Relaxed structures: K6Na6BiSb3

In K6Na6BiSb3, every Sb atom was replaced by P or As. Each began in the structure of K6Na6BiSb3, and the atoms and the lattice relaxed within its symmetry.

K6Na6BiSb3 (Cm), relaxed in r2SCAN (VASP):
{"group": "Cm", "cell": {"a": 23.466, "b": 5.574, "c": 9.655, "beta": 114.29}, "sites": [["Bi", "2a", 0.1599, 0, 0.159], ["K", "2a", 0.2439, 0, 0.579], ["K", "2a", 0.2443, 0.5, 0.0752], ["K", "2a", 0.3333, 0.5, 0.833], ["K", "2a", 0.3345, 0, 0.3352], ["K", "2a", 0.4972, 0.5, 0.9973], ["K", "2a", 0.4987, 0, 0.4991], ["Na", "2a", 0.0793, 0.5, 0.9122], ["Na", "2a", 0.0793, 0, 0.4126], ["Na", "2a", 0.1499, 0, 0.8127], ["Na", "2a", 0.1501, 0.5, 0.3193], ["Na", "2a", 0.421, 0.5, 0.5882], ["Na", "2a", 0.4211, 0, 0.0887], ["Sb", "2a", 0.16, 0.5, 0.6597], ["Sb", "2a", 0.4191, 0, 0.7529], ["Sb", "2a", 0.4198, 0.5, 0.2537]]}

K6Na6BiP3 (Cm), relaxed in PBEsol (VASP):
{"group": "Cm", "cell": {"a": 22.111, "b": 5.263, "c": 9.105, "beta": 114.2}, "sites": [["Bi", "2a", 0.3407, 0.5, 0.8412], ["K", "2a", 0.0091, 0, 0.0139], ["K", "2a", 0.1607, 0.5, 0.659], ["K", "2a", 0.168, 0, 0.1719], ["K", "2a", 0.2527, 0, 0.9312], ["K", "2a", 0.2549, 0.5, 0.4097], ["K", "2a", 0.4973, 0, 0.4932], ["Na", "2a", 0.077, 0.5, 0.909], ["Na", "2a", 0.0798, 0, 0.4159], ["Na", "2a", 0.3471, 0, 0.6577], ["Na", "2a", 0.3511, 0.5, 0.2029], ["Na", "2a", 0.4234, 0, 0.0857], ["Na", "2a", 0.4285, 0.5, 0.6026], ["P", "2a", 0.0782, 0, 0.745], ["P", "2a", 0.0822, 0.5, 0.2493], ["P", "2a", 0.3379, 0, 0.3338]]}

K6Na6BiAs3 (Cm), relaxed in PBEsol (VASP):
{"group": "Cm", "cell": {"a": 22.476, "b": 5.348, "c": 9.256, "beta": 114.26}, "sites": [["As", "2a", 0.0789, 0, 0.7456], ["As", "2a", 0.0818, 0.5, 0.2486], ["As", "2a", 0.3385, 0, 0.3358], ["Bi", "2a", 0.3403, 0.5, 0.8411], ["K", "2a", 0.007, 0, 0.0104], ["K", "2a", 0.1622, 0.5, 0.6606], ["K", "2a", 0.1676, 0, 0.1704], ["K", "2a", 0.2535, 0, 0.9296], ["K", "2a", 0.2554, 0.5, 0.4126], ["K", "2a", 0.4982, 0, 0.4952], ["Na", "2a", 0.0776, 0.5, 0.9097], ["Na", "2a", 0.0797, 0, 0.4148], ["Na", "2a", 0.3478, 0, 0.6646], ["Na", "2a", 0.3513, 0.5, 0.1988], ["Na", "2a", 0.4226, 0, 0.0856], ["Na", "2a", 0.4263, 0.5, 0.5985]]}

K6Na6BiAs3 (Cm), held on the lattice of K6Na6BiSb3, relaxed in r2SCAN (VASP):
{"group": "Cm", "cell": {"a": 23.464, "b": 5.574, "c": 9.655, "beta": 114.29}, "sites": [["As", "2a", 0.0765, 0, 0.7425], ["As", "2a", 0.0797, 0.5, 0.2465], ["As", "2a", 0.3367, 0, 0.3372], ["Bi", "2a", 0.3428, 0.5, 0.843], ["K", "2a", 0.0087, 0, 0.0131], ["K", "2a", 0.1597, 0.5, 0.6575], ["K", "2a", 0.1665, 0, 0.1702], ["K", "2a", 0.258, 0.5, 0.4164], ["K", "2a", 0.2586, 0, 0.9356], ["K", "2a", 0.495, 0, 0.4894], ["Na", "2a", 0.0765, 0.5, 0.9055], ["Na", "2a", 0.0775, 0, 0.415], ["Na", "2a", 0.3471, 0, 0.6622], ["Na", "2a", 0.3506, 0.5, 0.2012], ["Na", "2a", 0.426, 0, 0.0772], ["Na", "2a", 0.4287, 0.5, 0.6092]]}

K6Na6BiAs3 (Cm), held on the lattice of K6Na6BiSb3, relaxed in PBEsol (VASP):
{"group": "Cm", "cell": {"a": 23.269, "b": 5.549, "c": 9.604, "beta": 114.36}, "sites": [["As", "2a", 0.0773, 0, 0.744], ["As", "2a", 0.08, 0.5, 0.2471], ["As", "2a", 0.3364, 0, 0.335], ["Bi", "2a", 0.3416, 0.5, 0.8414], ["K", "2a", 0.0075, 0, 0.0127], ["K", "2a", 0.1603, 0.5, 0.658], ["K", "2a", 0.1668, 0, 0.1712], ["K", "2a", 0.2574, 0, 0.9341], ["K", "2a", 0.2581, 0.5, 0.4157], ["K", "2a", 0.4948, 0, 0.4897], ["Na", "2a", 0.0768, 0.5, 0.9074], ["Na", "2a", 0.0781, 0, 0.4153], ["Na", "2a", 0.3471, 0, 0.6613], ["Na", "2a", 0.3514, 0.5, 0.2005], ["Na", "2a", 0.4254, 0, 0.0792], ["Na", "2a", 0.4296, 0.5, 0.6094]]}
